Relaxed structures: AuAlI4

In AuAlI4, every I atom was replaced by Cl or Br. Each began in the structure of AuAlI4, and the atoms and the lattice relaxed within its symmetry.

AuAlCl4 (R-3m), unstable to distortion according to a learned potential, relaxed in PBE+D3(BJ) (VASP):
{"group": "R-3m", "cell": {"a": 3.704, "c": 32.039}, "sites": [["Al", "3b", 0, 0, 0.5], ["Au", "3a", 0, 0, 0], ["Cl", "6c", 0, 0, 0.1266], ["Cl", "6c", 0, 0, 0.2842]]}
